Relaxed structures: SiGe

In SiGe, a fraction x of the Ge atoms was replaced by C. Every composition used one cell of 8 atoms with 4 of these sites, and the atoms and the lattice relaxed.

Si4Ge3C (P-43m), relaxed in PBEsol (GPAW):
{"group": "P-43m", "cell": {"a": 5.249}, "sites": [["C", "1b", 0.5, 0.5, 0.5], ["Ge", "3d", 0, 0, 0.5], ["Si", "4e", 0.2786, 0.2786, 0.2786]]}

Si2GeC (P-4m2), relaxed in PBEsol (GPAW):
{"group": "P-4m2", "cell": {"a": 3.406, "c": 5.16}, "sites": [["C", "1c", 0.5, 0.5, 0.5], ["Ge", "1a", 0, 0, 0], ["Si", "2g", 0, 0.5, 0.3091]]}

Si4GeC3 (P-43m), relaxed in PBEsol (GPAW):
{"group": "P-43m", "cell": {"a": 4.664}, "sites": [["C", "3c", 0, 0.5, 0.5], ["Ge", "1a", 0, 0, 0], ["Si", "4e", 0.2738, 0.2738, 0.7262]]}
